CdBeZn2O4 (I-42m)

This crystal was derived from MgBeZn2O4 (I-42m) by replacing Mg by Cd.

HSE06: hybrid DFT (our DFT code), gave the structure
r2SCAN: meta-GGA DFT (our DFT code), relaxed for itself
SevenNet-l3i5: machine-learned potential, relaxed for itself
MS0: meta-GGA DFT (VASP), at the HSE06 geometry

Computing times, on virtual CPUs of a shared Intel Xeon server
Method | k-points | One run
HSE06 (our DFT code) | 5×5×5 | 3.2 min on 1 CPU
r2SCAN (our DFT code) | 8×8×8 | 2.1 min on 1 CPU
MS0 (VASP) | 8×8×8 | not given
r2SCAN+rVV10 (our DFT code) | 8×8×8 | 60 s on 1 CPU
PBE0 (our DFT code) | 4×4×4 | 1.8 min on 1 CPU
G0W0@r2SCAN (VASP) | 4×4×4 | not given
QSGW (VASP) | 3×3×3 | not given
SevenNet-l3i5 | n/a | 1 s on 1 CPU
One run is the wall time to compute the 8-atom cell from scratch, at fixed geometry with those k-points, plus any analysis of its bands, orbitals and charges, which differs between methods. Semilocal runs correct the energies, forces and stresses of HSE06 (our DFT code) and PBE0 (our DFT code) for a coarse k-mesh, and a single run's time leaves them out.

MS0 is the first meta-GGA “made simple”. MS0 typically makes a semiconductor's gap 0.6 eV too narrow.

Property | Method and value
Band gap (eV) | HSE06 gives 2.71, r2SCAN gives 1.56, MS0 gives 1.46
Formation energy (eV/atom) | HSE06 gives −1.686, r2SCAN gives −1.811
Volume per atom (Å³) | HSE06 gives 11.15, r2SCAN gives 11.08, SevenNet-l3i5 gives 11.57
Bulk modulus (GPa) | SevenNet-l3i5 gives 136
Harmonic-mean electron mass (m_e) | r2SCAN gives 0.250, MS0 gives 0.238
Harmonic-mean hole mass (m_e) | r2SCAN gives 0.72, MS0 gives 0.75

In HSE06 the gap is direct. QSGW tends to overestimate gaps. The self-consistent QSGW in the program VASP gives a band gap of 3.97 eV. PBE0 typically makes a semiconductor's gap 0.5 eV too wide. The hybrid PBE0 in our DFT code disagrees on the band gap, giving 3.42 eV.

At 0 K, HSE06 finds no imaginary vibration at the zone centre.

{"space_group": "I-42m (No. 121)", "abc_angstrom": [4.618, 4.618, 8.367], "angles": [90, 90, 90], "sites": [["Be", "2b", 0, 0, 0.5], ["O", "8i", 0.2971, 0.2971, 0.1201], ["Cd", "2a", 0, 0, 0], ["Zn", "4d", 0, 0.5, 0.25]]}

Be has 4 O at 1.66 Å; Zn has 4 O at 1.99 Å; Cd has 4 O at 2.18 Å.